Relaxed structures: KTlInTiCl6

Biaxial strain was applied to KTlInTiCl6 in the (11-20) plane. Positive strain is tensile. The atoms and the rest of the lattice relaxed, so that the only stress is the imposed one.

KTlInTiCl6 (R3), spin-polarized, relaxed in HSE06:
{"group": "R3", "cell": {"a": 7.836, "c": 17.481}, "sites": [["Cl", "9b", 0.0371, 0.2716, 0.5804], ["Cl", "9b", 0.1048, 0.7138, 0.0871], ["In", "3a", 0, 0, 0.9974], ["K", "3a", 0, 0, 0.2718], ["Ti", "3a", 0, 0, 0.4997], ["Tl", "3a", 0, 0, 0.7286]]}

KTlInTiCl6 (R3), -1% biaxial strain in the (11-20) plane, spin-polarized, relaxed in HSE06:
10
Lattice="-3.1324 -5.3057 3.9176 -7.3036 -0.0571 -0.0162 -3.1514 -5.3572 -3.9978" pbc="T T T"
Cl -8.035 -6.023 -2.046
Cl -4.75 -5.708 -1.303
Cl -6.841 -3.012 -0.754
In -13.546 -10.69 -0.096
Ti -6.79 -5.357 -0.052
K -3.676 -2.866 -0.053
Tl -9.912 -7.869 -0.023
Cl -6.78 -7.687 0.719
Cl -8.876 -4.994 1.143
Cl -5.524 -4.753 1.935

KTlInTiCl6 (R3), -1% biaxial strain in the (11-20) plane, spin-polarized, relaxed in PBEsol:
10
Lattice="-2.9968 -5.1445 3.8507 -7.074 0.0037 -0.0062 -3.0034 -5.1742 -3.8948" pbc="T T T"
Cl -7.804 -5.832 -1.962
Cl -4.516 -5.5 -1.284
Cl -6.619 -2.864 -0.734
In -13.017 -10.272 -0.052
Tl -9.611 -7.591 -0.026
Ti -6.53 -5.153 -0.024
K -3.446 -2.701 -0.028
Cl -6.508 -7.442 0.726
Cl -8.594 -4.828 1.179
Cl -5.264 -4.55 1.929

KTlInTiCl6 (R3), -1% biaxial strain in the (11-20) plane, spin-polarized, relaxed in r2SCAN:
10
Lattice="-2.9556 -5.159 3.9047 -7.1128 0.0728 -0.0193 -2.9767 -5.2059 -3.983" pbc="T T T"
Cl -7.764 -5.804 -2.043
Cl -4.484 -5.511 -1.31
Cl -6.591 -2.802 -0.756
In -12.972 -10.24 -0.1
Ti -6.518 -5.144 -0.051
K -3.419 -2.664 -0.057
Tl -9.629 -7.642 -0.023
Cl -6.509 -7.466 0.716
Cl -8.603 -4.779 1.142
Cl -5.261 -4.554 1.944

KTlInTiCl6 (R3), +1% biaxial strain in the (11-20) plane, spin-polarized, relaxed in HSE06:
10
Lattice="-3.2159 -5.4629 3.9167 -7.4512 -0.0583 0.0165 -3.1951 -5.4157 -3.841" pbc="T T T"
Cl -8.189 -6.14 -1.923
Cl -4.849 -5.806 -1.22
Cl -6.991 -3.145 -0.667
Ti -6.925 -5.468 0.046
K -3.766 -3.006 0.041
In -13.833 -10.912 0.096
Tl -10.114 -7.919 0.06
Cl -6.888 -7.786 0.817
Cl -9.046 -5.112 1.249
Cl -5.64 -4.859 2.008

KTlInTiCl6 (R3), +1% biaxial strain in the (11-20) plane, spin-polarized, relaxed in PBEsol:
10
Lattice="-3.0635 -5.2705 3.8078 -7.217 0.0037 0.005 -3.0582 -5.2574 -3.7857" pbc="T T T"
Cl -7.938 -5.91 -1.93
Cl -4.635 -5.615 -1.226
Cl -6.721 -2.949 -0.671
In -13.299 -10.493 0.029
Tl -9.75 -7.69 0.009
Ti -6.664 -5.256 0.012
K -3.555 -2.816 0.022
Cl -6.667 -7.567 0.732
Cl -8.739 -4.915 1.203
Cl -5.396 -4.672 1.968

KTlInTiCl6 (R3), +1% biaxial strain in the (11-20) plane, spin-polarized, relaxed in r2SCAN:
10
Lattice="-3.0416 -5.3275 3.9313 -7.2566 0.0741 0.0283 -3.0109 -5.2476 -3.7974" pbc="T T T"
Cl -7.928 -5.928 -1.87
Cl -4.592 -5.608 -1.21
Cl -6.739 -2.93 -0.643
Tl -9.832 -7.684 0.104
Ti -6.649 -5.249 0.082
K -3.498 -2.81 0.063
In -13.256 -10.455 0.165
Cl -6.599 -7.563 0.859
Cl -8.751 -4.889 1.304
Cl -5.358 -4.64 2.038

KTlInTiCl6 (R3), +2% biaxial strain in the (11-20) plane, spin-polarized, relaxed in HSE06:
10
Lattice="-3.2312 -5.4721 3.8191 -7.5248 -0.0579 -0.0017 -3.2416 -5.5075 -3.8621" pbc="T T T"
Cl -8.273 -6.153 -2.034
Cl -4.959 -5.875 -1.226
Cl -7.008 -3.137 -0.697
Tl -10.107 -8.095 -0.059
Ti -7.002 -5.508 -0.022
K -3.856 -2.991 0.021
In -7.481 -0.067 0.003
Cl -7.044 -7.864 0.7
Cl -9.087 -5.106 1.134
Cl -5.697 -4.931 1.975

KTlInTiCl6 (R3), +2% biaxial strain in the (11-20) plane, spin-polarized, relaxed in PBEsol:
10
Lattice="-3.0973 -5.3297 3.7803 -7.2885 0.0037 0.0117 -3.085 -5.3024 -3.7325" pbc="T T T"
Cl -8.001 -5.949 -1.919
Cl -4.693 -5.671 -1.197
Cl -6.772 -2.992 -0.642
Tl -9.819 -7.743 0.021
Ti -6.731 -5.307 0.028
K -3.61 -2.871 0.047
In -13.437 -10.604 0.063
Cl -6.747 -7.628 0.731
Cl -8.814 -4.959 1.209
Cl -5.466 -4.733 1.986

KTlInTiCl6 (R3), +2% biaxial strain in the (11-20) plane, spin-polarized, relaxed in r2SCAN:
10
Lattice="-3.0354 -5.248 3.6599 -7.3283 0.0752 -0.0371 -3.0766 -5.4303 -3.947" pbc="T T T"
Cl -7.864 -5.809 -2.274
Cl -4.622 -5.615 -1.294
Cl -6.717 -2.894 -0.723
In -13.385 -10.582 -0.314
Tl -9.844 -7.909 -0.194
Ti -6.721 -5.296 -0.167
K -3.587 -2.742 -0.082
Cl -6.78 -7.682 0.422
Cl -8.858 -4.952 0.917
Cl -5.544 -4.837 1.926

KTlInTiCl6 (R3), +2% biaxial strain in the (11-20) plane, other dimensions held, spin-polarized, relaxed in HSE06:
10
Lattice="-3.2373 -5.4933 3.9182 -7.525 -0.0589 0 -3.2373 -5.4933 -3.9182" pbc="T T T"
In -10.726 -5.548 -3.914
Cl -8.256 -6.175 -2.002
Cl -4.947 -5.875 -1.244
Cl -7.022 -3.148 -0.696
Tl -10.106 -8.038 0.026
Ti -6.999 -5.515 -0.005
K -3.86 -3.031 0.005
Cl -7.021 -7.871 0.748
Cl -9.102 -5.139 1.182
Cl -5.722 -4.917 1.981

KTlInTiCl6 (R3), +2% biaxial strain in the (11-20) plane, other dimensions held, spin-polarized, relaxed in PBEsol:
10
Lattice="-3.0912 -5.3161 3.8355 -7.2885 0.0037 0 -3.0912 -5.3161 -3.8355" pbc="T T T"
Cl -8.009 -5.964 -1.952
Cl -4.692 -5.664 -1.237
Cl -6.785 -2.995 -0.686
In -13.437 -10.604 0.003
Tl -9.796 -7.734 -0.008
Ti -6.729 -5.307 -0.001
K -3.632 -2.87 0.014
Cl -6.734 -7.627 0.715
Cl -8.814 -4.972 1.191
Cl -5.461 -4.72 1.961

KTlInTiCl6 (R3), +2% biaxial strain in the (11-20) plane, other dimensions held, spin-polarized, relaxed in r2SCAN:
10
Lattice="-3.0562 -5.3398 3.904 -7.3284 0.0749 0 -3.0562 -5.3398 -3.904" pbc="T T T"
Cl -7.968 -5.937 -2.003
Cl -4.665 -5.667 -1.251
Cl -6.763 -2.93 -0.688
In -13.386 -10.574 0.004
Tl -9.818 -7.793 0.033
Ti -6.717 -5.296 -0.005
K -3.601 -2.834 -0.001
Cl -6.728 -7.652 0.733
Cl -8.821 -4.926 1.186
Cl -5.457 -4.718 1.991
